Relaxed structures: V5Mo

Films of V5Mo with (100) faces were cut to different thicknesses. Each has the bulk's composition, and bare surfaces. Indices refer to the conventional cell of the ordered crystal (Cmmm). On the cubic axes of the simpler crystal in which V and Mo aren't told apart, (100) is of the type {110}. The in-plane lattice was held at the bulk's, and all atoms relaxed.

The (100) surface of V5Mo (Cmmm), 4.2 Å film, relaxed in r2SCAN (VASP):
12
Lattice="3.0104 0 0 0 12.8233 0 0 0 15.1137" pbc="T T F"
Mo 1.505 0 6.548
V 0 2.21 6.573
V 1.505 4.238 6.634
V 1.505 8.585 6.634
V 0 10.613 6.573
V 0 6.412 6.688
V 0 0 8.426
V 1.505 2.174 8.479
V 0 4.202 8.541
V 0 8.622 8.541
V 1.505 10.65 8.479
Mo 1.505 6.412 8.565

The (100) surface of V5Mo (Cmmm), 4.2 Å film, relaxed in PBEsol (VASP):
12
Lattice="2.9855 0 0 0 12.6751 0 0 0 15.1137" pbc="T T F"
Mo 1.493 0 6.528
V 0 2.168 6.583
V 1.493 4.215 6.643
V 1.493 8.461 6.643
V 0 10.508 6.583
V 0 6.338 6.675
V 0 0 8.438
V 1.493 2.123 8.471
V 0 4.17 8.53
V 0 8.505 8.53
V 1.493 10.552 8.471
Mo 1.493 6.338 8.585

The (100) surface of V5Mo (Cmmm), 6.3 Å film, relaxed in r2SCAN (VASP):
18
Lattice="3.0104 0 0 0 12.8233 0 0 0 17.2273" pbc="T T F"
Mo 1.505 0 6.413
V 0 2.067 6.548
V 0 10.756 6.548
V 1.505 4.18 6.606
V 0 6.412 6.608
V 1.505 8.644 6.606
V 0 0 8.614
V 1.505 2.056 8.614
V 0 4.16 8.614
Mo 1.505 6.412 8.614
V 0 8.663 8.614
V 1.505 10.767 8.614
V 1.505 4.18 10.621
V 0 6.412 10.62
V 1.505 8.644 10.621
V 0 2.067 10.679
V 0 10.756 10.679
Mo 1.505 0 10.814

The (100) surface of V5Mo (Cmmm), 6.3 Å film, relaxed in PBEsol (VASP):
18
Lattice="2.9855 0 0 0 12.6751 0 0 0 17.2273" pbc="T T F"
Mo 1.493 0 6.436
V 0 2.059 6.561
V 1.493 4.148 6.607
V 0 6.338 6.607
V 1.493 8.527 6.607
V 0 10.616 6.561
V 0 0 8.614
V 1.493 2.044 8.614
V 0 4.125 8.614
Mo 1.493 6.338 8.614
V 0 8.55 8.614
V 1.493 10.631 8.614
V 1.493 4.148 10.62
V 0 6.338 10.621
V 1.493 8.527 10.62
V 0 2.059 10.666
V 0 10.616 10.666
Mo 1.493 0 10.791

The (100) surface of V5Mo (Cmmm), 8.5 Å film, relaxed in r2SCAN (VASP):
24
Lattice="3.0104 0 0 0 12.8233 0 0 0 19.341" pbc="T T F"
Mo 1.505 0 6.545
V 0 2.084 6.631
V 1.505 4.193 6.605
V 0 6.412 6.587
V 1.505 8.63 6.605
V 0 10.739 6.631
V 0 0 8.647
V 1.505 2.137 8.629
V 0 4.226 8.579
Mo 1.505 6.412 8.555
V 0 8.597 8.579
V 1.505 10.686 8.629
V 1.505 4.274 10.712
V 0 6.412 10.694
V 1.505 8.549 10.712
Mo 1.505 0 10.786
V 0 2.186 10.762
V 0 10.638 10.762
V 1.505 2.219 12.736
V 0 4.328 12.71
V 0 8.496 12.71
V 1.505 10.605 12.736
V 0 0 12.754
Mo 1.505 6.412 12.796

The (100) surface of V5Mo (Cmmm), 8.5 Å film, relaxed in PBEsol (VASP):
24
Lattice="2.9855 0 0 0 12.6751 0 0 0 19.341" pbc="T T F"
Mo 1.493 0 6.549
V 0 2.067 6.635
V 1.493 4.16 6.612
V 0 6.338 6.6
V 1.493 8.515 6.612
V 0 10.608 6.635
V 0 0 8.645
V 1.493 2.11 8.626
V 0 4.178 8.587
Mo 1.493 6.338 8.571
V 0 8.497 8.587
V 1.493 10.565 8.626
V 1.493 4.228 10.715
V 0 6.338 10.696
V 1.493 8.447 10.715
Mo 1.493 0 10.77
V 0 2.16 10.754
V 0 10.515 10.754
V 0 0 12.741
V 1.493 2.178 12.729
V 0 4.271 12.706
V 0 8.404 12.706
V 1.493 10.497 12.729
Mo 1.493 6.338 12.792
